Relaxed structures: LuAg5

In LuAg5, a fraction x of the Ag atoms was replaced by Li. Every composition used one cell of 6 atoms with 5 of these sites, and the atoms and the lattice relaxed.

LuAg5 (C2/m), relaxed in SOGGA (VASP):
{"group": "C2/m", "cell": {"a": 9.281, "b": 4.133, "c": 5.842, "beta": 108.13}, "sites": [["Ag", "2c", 0, 0, 0.5], ["Ag", "4i", 0.1653, 0.5, 0.8264], ["Ag", "4i", 0.171, 0.5, 0.3406], ["Lu", "2a", 0, 0, 0]]}

LuLi2Ag3 (P-3m1), unstable to distortion according to a learned potential, relaxed in PBEsol (our DFT code):
{"group": "P-3m1", "cell": {"a": 4.523, "c": 5.996}, "sites": [["Ag", "1b", 0, 0, 0.5], ["Ag", "2d", "1/3", "2/3", 0.2364], ["Li", "2d", "1/3", "2/3", 0.6709], ["Lu", "1a", 0, 0, 0]]}

LuLi2Ag3 (P-3m1), unstable to distortion according to a learned potential, relaxed in SOGGA (VASP):
{"group": "P-3m1", "cell": {"a": 4.508, "c": 5.963}, "sites": [["Ag", "1b", 0, 0, 0.5], ["Ag", "2d", "1/3", "2/3", 0.2429], ["Li", "2d", "1/3", "2/3", 0.6768], ["Lu", "1a", 0, 0, 0]]}

LuLi2Ag3 (P-3m1), unstable to distortion according to a learned potential, relaxed in HSE06 (our DFT code):
{"group": "P-3m1", "cell": {"a": 4.608, "c": 6.182}, "sites": [["Ag", "1b", 0, 0, 0.5], ["Ag", "2d", "1/3", "2/3", 0.2368], ["Li", "2d", "1/3", "2/3", 0.6659], ["Lu", "1a", 0, 0, 0]]}

LuLi3Ag2 (C2/m), relaxed in PBEsol (our DFT code):
{"group": "C2/m", "cell": {"a": 10.28, "b": 3.352, "c": 6.843, "beta": 109.38}, "sites": [["Ag", "4i", 0.1568, 0.5, 0.3496], ["Li", "2c", 0, 0, 0.5], ["Li", "4i", 0.183, 0.5, 0.7914], ["Lu", "2a", 0, 0, 0]]}

LuLi3Ag2 (C2/m), relaxed in SOGGA (VASP):
{"group": "C2/m", "cell": {"a": 10.296, "b": 3.312, "c": 6.867, "beta": 109.48}, "sites": [["Ag", "4i", 0.1571, 0.5, 0.3512], ["Li", "2c", 0, 0, 0.5], ["Li", "4i", 0.1832, 0.5, 0.7924], ["Lu", "2a", 0, 0, 0]]}

LuLi3Ag2 (C2/m), relaxed in HSE06 (our DFT code):
{"group": "C2/m", "cell": {"a": 10.376, "b": 3.504, "c": 6.848, "beta": 108.66}, "sites": [["Ag", "4i", 0.1576, 0.5, 0.3497], ["Li", "2c", 0, 0, 0.5], ["Li", "4i", 0.1823, 0.5, 0.7886], ["Lu", "2a", 0, 0, 0]]}

LuLi4Ag (P6/mmm), unstable to distortion according to a learned potential, relaxed in PBEsol (our DFT code):
{"group": "P6/mmm", "cell": {"a": 4.779, "c": 5.657}, "sites": [["Ag", "1b", 0, 0, 0.5], ["Li", "4h", "1/3", "2/3", 0.2833], ["Lu", "1a", 0, 0, 0]]}

LuLi4Ag (P6/mmm), unstable to distortion according to a learned potential, relaxed in SOGGA (VASP):
{"group": "P6/mmm", "cell": {"a": 4.767, "c": 5.659}, "sites": [["Ag", "1b", 0, 0, 0.5], ["Li", "4h", "1/3", "2/3", 0.2841], ["Lu", "1a", 0, 0, 0]]}

LuLi4Ag (P6/mmm), unstable to distortion according to a learned potential, relaxed in HSE06 (our DFT code):
{"group": "P6/mmm", "cell": {"a": 4.87, "c": 5.755}, "sites": [["Ag", "1b", 0, 0, 0.5], ["Li", "4h", "1/3", "2/3", 0.2849], ["Lu", "1a", 0, 0, 0]]}

LuLi5 (C2/m), relaxed in PBEsol (our DFT code):
{"group": "C2/m", "cell": {"a": 11.123, "b": 3.238, "c": 7.432, "beta": 108.85}, "sites": [["Li", "2c", 0, 0, 0.5], ["Li", "4i", 0.1646, 0.5, 0.3568], ["Li", "4i", 0.1838, 0.5, 0.8216], ["Lu", "2a", 0, 0, 0]]}

LuLi5 (C2/m), relaxed in SOGGA (VASP):
{"group": "C2/m", "cell": {"a": 11.133, "b": 3.247, "c": 7.366, "beta": 108.6}, "sites": [["Li", "2c", 0, 0, 0.5], ["Li", "4i", 0.1645, 0.5, 0.3586], ["Li", "4i", 0.1845, 0.5, 0.8206], ["Lu", "2a", 0, 0, 0]]}

LuLi5 (C2/m), relaxed in HSE06 (our DFT code):
{"group": "C2/m", "cell": {"a": 11.539, "b": 3.324, "c": 7.282, "beta": 107.9}, "sites": [["Li", "2c", 0, 0, 0.5], ["Li", "4i", 0.163, 0.5, 0.3617], ["Li", "4i", 0.1874, 0.5, 0.8216], ["Lu", "2a", 0, 0, 0]]}
